Crystal record: Ti2MnIr2PdGa2 (P-4m2)

Ti2MnIr2PdGa2 was modelled from Ti2MnIr2PdAl2 (P-4m2) by replacing Al by Ga.

How was it computed?
We optimised the atoms and lattice with plane-wave r2SCAN in VASP, keeping the symmetry. For comparison we relaxed it with the machine-learned potential PET-OMat-S.

Computing times, on virtual CPUs of a shared Intel Xeon server
Method | k-points | One run
r2SCAN (VASP) | 8×8×6 | not given
r2SCAN (GPAW) | 8×8×6 | 3 min on 8 CPUs
PET-OMat-S | n/a | under 1 s on 1 CPU
One run is the wall time to compute the 8-atom cell from scratch, at fixed geometry with those k-points, plus any analysis of its bands, orbitals and charges, which differs between methods.

The properties listed below are for a state with no moment on Mn. The formation energy's elemental references include antiferromagnetic fcc Mn. The density of states is a broadened average over interpolated bands, and can be 20% or more from the value at the Fermi level itself.

Where are the atoms?
data_Ti2MnIr2PdGa2
_symmetry_space_group_name_H-M 'P-4m2'
_symmetry_Int_Tables_number 115
_cell_length_a 4.222
_cell_length_b 4.222
_cell_length_c 6.271
_cell_angle_alpha 90
_cell_angle_beta 90
_cell_angle_gamma 90
loop_
_atom_site_label
_atom_site_fract_x
_atom_site_fract_y
_atom_site_fract_z
Ga1 0.5 0 0.2416
Ti1 0 0.5 0.2353
Mn1 0 0 0
Pd1 0.5 0.5 0.5
Ir1 0.5 0.5 0
Ir2 0 0 0.5

What does the calculation predict?
Property | r2SCAN | PET-OMat-S
Formation energy (eV/atom) | −0.712 | −0.677
Volume per atom (Å³) | 13.97 | 14.23
Bulk modulus (GPa) | n/a | 192
Density of states at E_F (states/eV per atom) | 0.29 | n/a

It has no band gap in r2SCAN, and the states at the Fermi level are mainly Ir d, Ti d and Pd d.

What is known of its stability?
At 0 K, PET-OMat-S finds no imaginary vibration in a supercell of 64 atoms.